Relaxed structures: CdMoN2

A uniaxial stress strained CdMoN2 along [0001]. Positive strain is tensile. Indices refer to the conventional cell of the ordered crystal (P63mc). The atoms and the rest of the lattice relaxed, so that the only stress is the imposed one.

CdMoN2 (P63mc), -0.5% uniaxial strain along [0001], relaxed in r2SCAN (VASP):
{"group": "P6_3mc", "cell": {"a": 2.97, "c": 12.537}, "sites": [["Cd", "2b", "1/3", "2/3", 0.9945], ["Mo", "2b", "1/3", "2/3", 0.2299], ["N", "2b", "1/3", "2/3", 0.6295], ["N", "2b", "1/3", "2/3", 0.8235]]}

CdMoN2 (P63mc), -0.5% uniaxial strain along [0001], relaxed in PBEsol (Quantum ESPRESSO):
{"group": "P6_3mc", "cell": {"a": 2.944, "c": 12.471}, "sites": [["Cd", "2b", "1/3", "2/3", 0.9941], ["Mo", "2b", "1/3", "2/3", 0.2297], ["N", "2b", "1/3", "2/3", 0.6302], ["N", "2b", "1/3", "2/3", 0.8234]]}

CdMoN2 (P63mc), -1% uniaxial strain along [0001], relaxed in r2SCAN (VASP):
{"group": "P6_3mc", "cell": {"a": 2.972, "c": 12.474}, "sites": [["Cd", "2b", "1/3", "2/3", 0.9947], ["Mo", "2b", "1/3", "2/3", 0.2299], ["N", "2b", "1/3", "2/3", 0.629], ["N", "2b", "1/3", "2/3", 0.8238]]}

CdMoN2 (P63mc), -1% uniaxial strain along [0001], relaxed in PBEsol (Quantum ESPRESSO):
{"group": "P6_3mc", "cell": {"a": 2.946, "c": 12.408}, "sites": [["Cd", "2b", "1/3", "2/3", 0.9943], ["Mo", "2b", "1/3", "2/3", 0.2297], ["N", "2b", "1/3", "2/3", 0.6297], ["N", "2b", "1/3", "2/3", 0.8236]]}

CdMoN2 (P63mc), -1.5% uniaxial strain along [0001], relaxed in r2SCAN (VASP):
{"group": "P6_3mc", "cell": {"a": 2.975, "c": 12.411}, "sites": [["Cd", "2b", "1/3", "2/3", 0.9949], ["Mo", "2b", "1/3", "2/3", 0.2299], ["N", "2b", "1/3", "2/3", 0.6286], ["N", "2b", "1/3", "2/3", 0.824]]}

CdMoN2 (P63mc), -1.5% uniaxial strain along [0001], relaxed in PBEsol (Quantum ESPRESSO):
{"group": "P6_3mc", "cell": {"a": 2.949, "c": 12.346}, "sites": [["Cd", "2b", "1/3", "2/3", 0.9945], ["Mo", "2b", "1/3", "2/3", 0.2297], ["N", "2b", "1/3", "2/3", 0.6293], ["N", "2b", "1/3", "2/3", 0.8239]]}

CdMoN2 (P63mc), -1.5% uniaxial strain along [0001], other dimensions held, relaxed in r2SCAN (VASP):
{"group": "P6_3mc", "cell": {"a": 2.968, "c": 12.411}, "sites": [["Cd", "2b", "1/3", "2/3", 0.9948], ["Mo", "2b", "1/3", "2/3", 0.2299], ["N", "2b", "1/3", "2/3", 0.6285], ["N", "2b", "1/3", "2/3", 0.8241]]}

CdMoN2 (P63mc), -1.5% uniaxial strain along [0001], other dimensions held, relaxed in PBEsol (Quantum ESPRESSO):
{"group": "P6_3mc", "cell": {"a": 2.942, "c": 12.346}, "sites": [["Cd", "2b", "1/3", "2/3", 0.9945], ["Mo", "2b", "1/3", "2/3", 0.2297], ["N", "2b", "1/3", "2/3", 0.6292], ["N", "2b", "1/3", "2/3", 0.824]]}
